Relaxed structures: Si2N2O

Biaxial strain was applied to Si2N2O in the (010) plane. Positive strain is tensile. The atoms and the rest of the lattice relaxed, so that the only stress is the imposed one.

Si2N2O (Cmc21), +3.6% biaxial strain in the (010) plane, relaxed in PBEsol (VASP):
{"group": "Cmc2_1", "cell": {"a": 9.252, "b": 5.419, "c": 5.043}, "sites": [["N", "8b", 0.2225, 0.1232, 0.8927], ["O", "4a", 0, 0.1977, 0.2625], ["Si", "8b", 0.1759, 0.1508, 0.2298]]}

Si2N2O (Cmc21), +3.6% biaxial strain in the (010) plane, other dimensions held, relaxed in PBEsol (VASP):
{"group": "Cmc2_1", "cell": {"a": 9.252, "b": 5.521, "c": 5.043}, "sites": [["N", "8b", 0.2254, 0.1224, 0.8929], ["O", "4a", 0, 0.188, 0.2607], ["Si", "8b", 0.177, 0.1482, 0.2304]]}
